Relaxed structures: ScSbO4

In ScSbO4, every Sb atom was replaced by As or Bi. Each began in the structure of ScSbO4, and the atoms and the lattice relaxed within its symmetry.

ScAsO4 (I-4), relaxed in r2SCAN:
{"group": "I-4", "cell": {"a": 5.717, "c": 8.267}, "sites": [["As", "2d", 0, 0.5, 0.75], ["O", "8g", 0.0763, 0.7277, 0.8661], ["Sc", "2a", 0, 0, 0]]}

ScAsO4 (I-4), relaxed in PBEsol:
{"group": "I-4", "cell": {"a": 5.732, "c": 8.277}, "sites": [["As", "2d", 0, 0.5, 0.75], ["O", "8g", 0.0738, 0.7293, 0.8666], ["Sc", "2a", 0, 0, 0]]}

ScBiO4 (I-4), relaxed in PBEsol:
{"group": "I-4", "cell": {"a": 6.046, "c": 8.757}, "sites": [["Bi", "2d", 0, 0.5, 0.75], ["O", "8g", 0.1046, 0.7503, 0.8775], ["Sc", "2a", 0, 0, 0]]}

ScAsO4 (I-4m2), held on the lattice of ScSbO4, relaxed in r2SCAN:
{"group": "I-4m2", "cell": {"a": 6.052, "c": 8.703}, "sites": [["As", "2d", 0, 0.5, 0.75], ["O", "8i", 0, 0.2708, 0.8636], ["Sc", "2a", 0, 0, 0]]}

ScAsO4 (I-4m2), held on the lattice of ScSbO4, relaxed in PBEsol:
{"group": "I-4m2", "cell": {"a": 6.042, "c": 8.693}, "sites": [["As", "2d", 0, 0.5, 0.75], ["O", "8i", 0, 0.2693, 0.8644], ["Sc", "2a", 0, 0, 0]]}
